Computed properties of Sr2AgSi (Amm2)

Sr2AgSi was built from Sr2CuSi (Amm2) by replacing Cu by Ag.

How was it computed?
The geometry is from r2SCAN (our DFT code, 500 eV cutoff) under symmetry constraints. Values from PBEsol (our DFT code) follow a separate relaxation.

Computing times, on virtual CPUs of a shared AMD EPYC server
Method | k-points | One run
r2SCAN (our DFT code) | 8×8×8 | 90 s on 1 CPU
PBEsol (our DFT code) | 8×8×8 | 48 s on 1 CPU
LAK (VASP) | 8×8×8 | not given
HSE06 (our DFT code) | 7×7×7 | 56 s on 4 CPUs
One run is the wall time to compute the 4-atom cell from scratch, at fixed geometry with those k-points, plus any analysis of its bands, orbitals and charges, which differs between methods.

The plasma energy is the unscreened one, from the bands' slopes on the Fermi surface, which was sampled on a fine grid of its own, and not on the k-mesh. It is not the plasmon's energy, which is shifted by transitions between bands. Among metals that have been measured, Drude fits to optical data mostly come within 10% of such values for simple and noble metals. They are up to about 40% lower for transition metals and their compounds, and lower still for strongly correlated ones. The mean over directions is a root mean square. The resistivity is only the part that phonons cause in a perfect, ordered crystal, by the Boltzmann equation with harmonic phonons and no thermal expansion. In tests, half of 74 compounds measured 1.1 to 2 times r2SCAN's value, or 1.2 to 2.1 times PBEsol's, in part from their defects. A quarter measured more, carbides often several times as much, and a few about a third less than was computed. The mean over directions is the inverse of the mean conductivity, and is near a polycrystal's value.

Where are the atoms?
The crystal is orthorhombic (Amm2). Its primitive cell in POSCAR format:
Sr2AgSi
1.0
4.6179 0 0
0 2.4098 5.4312
0 -2.4098 5.4312
Si Ag Sr
1 1 2
Direct
0.5 0.4091 0.4091
0 0.3059 0.3059
0 0.9981 0.9981
0.5 0.7123 0.7123

What does the calculation predict?
Method | Formation energy (eV/atom) | Volume per atom (Å³) | Resistivity from phonons at 300 K (mean over directions), in μΩ cm | Drude plasma energy (mean over directions), in eV
r2SCAN | −0.345 | 30.22 | 57.1 | 2.72
PBEsol | −0.324 | 29.10 | 45.2 | 2.78

It has no band gap in r2SCAN. It has none in HSE06 either.

What is known of its stability?
At 0 K, r2SCAN finds no imaginary vibration in a supercell of 108 atoms.